Relaxed structures: BaCa2Zn2In2

Superlattices of BaCa2Zn2In2 and BaCa2Zn2Cd2 were built with (0001) interfaces. Each has n planes of In and then n of Cd, and n was varied. Indices refer to the conventional cell of the ordered crystal (R-3m). Each stands free: its atoms and lattice relaxed, so the two kinds of layer share one in-plane lattice. The two pure crystals are given unstrained, in the same structure.

BaCa2Zn2In2 (R-3m), relaxed in PBEsol:
{"group": "R-3m", "cell": {"a": 4.784, "c": 30.396}, "sites": [["Ba", "3a", 0, 0, 0], ["Ca", "6c", 0, 0, 0.1296], ["In", "6c", 0, 0, 0.2522], ["Zn", "6c", 0, 0, 0.4139]]}

BaCa2Zn2CdIn (R3m), 1 + 1 superlattice, relaxed in PBEsol:
{"group": "R3m", "cell": {"a": 4.751, "c": 30.821}, "sites": [["Ba", "3a", 0, 0, 0.0002], ["Ca", "3a", 0, 0, 0.1289], ["Ca", "3a", 0, 0, 0.871], ["Cd", "3a", 0, 0, 0.2535], ["In", "3a", 0, 0, 0.7465], ["Zn", "3a", 0, 0, 0.413], ["Zn", "3a", 0, 0, 0.5869]]}

BaCa2Zn2CdIn (R-3m), 2 + 2 superlattice, relaxed in PBEsol:
{"group": "R-3m", "cell": {"a": 4.754, "c": 61.578}, "sites": [["Ba", "3a", 0, 0, 0], ["Ba", "3b", 0, 0, 0.5], ["Ca", "6c", 0, 0, 0.0646], ["Ca", "6c", 0, 0, 0.4357], ["Cd", "6c", 0, 0, 0.127], ["In", "6c", 0, 0, 0.3734], ["Zn", "6c", 0, 0, 0.2063], ["Zn", "6c", 0, 0, 0.2935]]}

BaCa2Zn2Cd2 (R-3m), relaxed in PBEsol:
{"group": "R-3m", "cell": {"a": 4.739, "c": 30.974}, "sites": [["Ba", "3a", 0, 0, 0], ["Ca", "6c", 0, 0, 0.1272], ["Cd", "6c", 0, 0, 0.2557], ["Zn", "6c", 0, 0, 0.4109]]}
